Sr2NiPdTe4 (C2/m)

This crystal was built from SrPdSe2 (Cmcm) by replacing 50% of the Pd by Ni in an ordered pattern, then replacing Se by Te.

The geometry is from r2SCAN (VASP, 450 eV cutoff) under symmetry constraints. Single-point runs followed with MVS (VASP). Values from PBEsol (VASP) and the machine-learned potential PET-OMat-S follow a separate relaxation.

Computing times, on virtual CPUs of a shared AMD EPYC server
Method | k-points | One run
r2SCAN (VASP) | 6×6×7 | not given
r2SCAN (GPAW) | 6×6×7 | 8.2 min on 8 CPUs
PBEsol (VASP) | 6×6×7 | not given
MVS (VASP) | 6×6×7 | not given
PET-OMat-S | n/a | under 1 s on 1 CPU
One run is the wall time to compute the 8-atom cell from scratch, at fixed geometry with those k-points, plus any analysis of its bands, orbitals and charges, which differs between methods.

The properties listed below are for a state with no moment on Ni. MVS is the meta-GGA “made very simple”, a forerunner of SCAN. The density of states is a broadened average over interpolated bands, and can be 20% or more from the value at the Fermi level itself.

Property | r2SCAN | PBEsol | PET-OMat-S | MVS
Formation energy (eV/atom) | −0.962 | −0.803 | −0.826 | n/a
Volume per atom (Å³) | 30.79 | 29.24 | 30.85 | n/a
Density of states at E_F (states/eV per atom) | 0.29 | 0.35 | n/a | 0.40

It has no band gap in r2SCAN, and the states at the Fermi level are mainly Ni d and Te p.

At 0 K, PET-OMat-S finds a vibration that is very soft or unstable.

data_Sr2NiPdTe4
_symmetry_space_group_name_H-M 'C2/m'
_symmetry_Int_Tables_number 12
_cell_length_a 11.255
_cell_length_b 7.588
_cell_length_c 5.77
_cell_angle_alpha 90
_cell_angle_beta 91.23
_cell_angle_gamma 90
loop_
_atom_site_label
_atom_site_fract_x
_atom_site_fract_y
_atom_site_fract_z
Te1 0.3898 0.2662 0.2598
Sr1 0.6381 0 0.2441
Ni1 0 0 0.5
Pd1 0 0 0